Relaxed structures: NaSbSSe

In NaSbSSe, every Sb atom was replaced by P, As or Bi. Each began in the structure of NaSbSSe, and the atoms and the lattice relaxed within its symmetry.

NaBiSSe (R3m), relaxed in PBE (VASP):
{"group": "R3m", "cell": {"a": 4.148, "c": 20.926}, "sites": [["Bi", "3a", 0, 0, 0.4963], ["Na", "3a", 0, 0, 0.005], ["S", "3a", 0, 0, 0.7533], ["Se", "3a", 0, 0, 0.2454]]}

NaAsSSe (R3m), held on the lattice of NaSbSSe, relaxed in PBE (VASP):
{"group": "R3m", "cell": {"a": 4.065, "c": 20.829}, "sites": [["As", "3a", 0, 0, 0.4957], ["Na", "3a", 0, 0, 0.0083], ["S", "3a", 0, 0, 0.7623], ["Se", "3a", 0, 0, 0.2337]]}
